Relaxed structures: SrTaNO2

In SrTaNO2, a fraction x of the Sr atoms was replaced by Ca. Every composition used one cell of 10 atoms with 2 of these sites, and the atoms and the lattice relaxed.

SrTaNO2 (Pmc21), relaxed in r2SCAN (VASP):
{"group": "Pmc2_1", "cell": {"a": 3.98, "b": 5.785, "c": 5.776}, "sites": [["N", "2b", 0.5, 0.4899, 0.7363], ["O", "2a", 0, 0.2289, 0.4674], ["O", "2b", 0.5, 0.0144, 0.2016], ["Sr", "2a", 0, 0.2349, 0.9961], ["Ta", "2b", 0.5, 0.2667, 0.4953]]}

SrTaNO2 (Pmc21), relaxed in AM05 (SIESTA):
{"group": "Pmc2_1", "cell": {"a": 3.972, "b": 5.761, "c": 5.75}, "sites": [["N", "2b", 0.5, 0.4895, 0.7376], ["O", "2a", 0, 0.2283, 0.4688], ["O", "2b", 0.5, 0.0171, 0.2021], ["Sr", "2a", 0, 0.2384, 0.9945], ["Ta", "2b", 0.5, 0.2645, 0.4938]]}

SrCaTa2N2O4 (Pm), relaxed in PBEsol (VASP):
{"group": "Pm", "cell": {"a": 5.681, "b": 3.951, "c": 5.721, "beta": 90.41}, "sites": [["Ca", "1a", 0.2375, 0, 0.9755], ["N", "1b", 0.4678, 0.5, 0.242], ["N", "1b", 0.529, 0.5, 0.7465], ["O", "1a", 0.2289, 0, 0.5457], ["O", "1a", 0.7868, 0, 0.0335], ["O", "1b", 0.046, 0.5, 0.8283], ["O", "1b", 0.9579, 0.5, 0.3269], ["Sr", "1a", 0.7489, 0, 0.5007], ["Ta", "1b", 0.2585, 0.5, 0.5016], ["Ta", "1b", 0.7387, 0.5, 0.0059]]}

SrCaTa2N2O4 (Pm), relaxed in AM05 (SIESTA):
{"group": "Pm", "cell": {"a": 5.689, "b": 3.951, "c": 5.73, "beta": 90.51}, "sites": [["Ca", "1a", 0.2398, 0, 0.9766], ["N", "1b", 0.4691, 0.5, 0.2435], ["N", "1b", 0.5265, 0.5, 0.7485], ["O", "1a", 0.2294, 0, 0.5449], ["O", "1a", 0.7841, 0, 0.0335], ["O", "1b", 0.0428, 0.5, 0.8262], ["O", "1b", 0.9599, 0.5, 0.3246], ["Sr", "1a", 0.7504, 0, 0.5032], ["Ta", "1b", 0.259, 0.5, 0.5002], ["Ta", "1b", 0.7388, 0.5, 0.0055]]}

CaTaNO2 (Pmc21), unstable to distortion according to a learned potential, relaxed in r2SCAN (VASP):
{"group": "Pmc2_1", "cell": {"a": 3.93, "b": 5.631, "c": 5.714}, "sites": [["Ca", "2a", 0, 0.2467, 0.0197], ["N", "2b", 0.5, 0.4565, 0.767], ["O", "2a", 0, 0.2189, 0.4527], ["O", "2b", 0.5, 0.055, 0.1577], ["Ta", "2b", 0.5, 0.2584, 0.4997]]}

CaTaNO2 (Pmc21), unstable to distortion according to a learned potential, relaxed in PBEsol (VASP):
{"group": "Pmc2_1", "cell": {"a": 3.918, "b": 5.605, "c": 5.683}, "sites": [["Ca", "2a", 0, 0.2494, 0.021], ["N", "2b", 0.5, 0.4558, 0.769], ["O", "2a", 0, 0.2168, 0.4523], ["O", "2b", 0.5, 0.0591, 0.1565], ["Ta", "2b", 0.5, 0.2568, 0.498]]}

CaTaNO2 (Pmc21), unstable to distortion according to a learned potential, relaxed in AM05 (SIESTA):
{"group": "Pmc2_1", "cell": {"a": 3.918, "b": 5.613, "c": 5.692}, "sites": [["Ca", "2a", 0, 0.2504, 0.0195], ["N", "2b", 0.5, 0.4572, 0.7677], ["O", "2a", 0, 0.2185, 0.4527], ["O", "2b", 0.5, 0.0574, 0.1577], ["Ta", "2b", 0.5, 0.2567, 0.4991]]}
